Ta4SiC5 (R3m)

This crystal was derived from Ge4SiC5 (R3m; itself made from C by substitution) by replacing Ge by Ta.

How was it computed?
We optimised the atoms and lattice with plane-wave r2SCAN+rVV10 in VASP, keeping the symmetry. For comparison we relaxed it with rev-vdW-DF2 (VASP).

Computing times, on virtual CPUs of a shared Intel Xeon server
Method | k-points | One run
r2SCAN+rVV10 (VASP) | 11×11×11 | 3.4 min on 6 CPUs
rev-vdW-DF2 (VASP) | 11×11×11 | 4 min on 2 CPUs
One run is the wall time to compute the 10-atom cell from scratch, at fixed geometry with those k-points, plus any analysis of its bands, orbitals and charges, which differs between methods.

An atom moved by 1.1 Å as the cell relaxed, so its bonds may not be those that it was built with. A machine-learned potential finds that this structure, once disturbed, distorts and gains at least 441 meV per atom. The formation energy's elemental references include diamond-cubic C. The density of states is a broadened average over interpolated bands, and can be 20% or more from the value at the Fermi level itself.

Where are the atoms?
Trigonal, R3m (No. 160, hexagonal axes), with a = 3.133 Å, c = 44.984 Å
C 3a (0, 0, 0.6467), 3a (0, 0, 0.6157), 3a (0, 0, 0.2121), 3a (0, 0, 0.3728), 3a (0, 0, 0.0580)
Si 3a (0, 0, 0.7995)
Ta 3a (0, 0, 0.0090), 3a (0, 0, 0.2571), 3a (0, 0, 0.8579), 3a (0, 0, 0.4211)

What does the calculation predict?
Formation energy (eV/atom): r2SCAN+rVV10 gives 0.386, rev-vdW-DF2 gives 0.389
Volume per atom (Å³): r2SCAN+rVV10 gives 12.74, rev-vdW-DF2 gives 12.69
Density of states at E_F (states/eV per atom): r2SCAN+rVV10 gives 0.50, rev-vdW-DF2 gives 0.58

It has no band gap in r2SCAN+rVV10, and the states at the Fermi level are mainly Ta d.

What is known of its stability?
In r2SCAN+rVV10 it is unstable against its elements.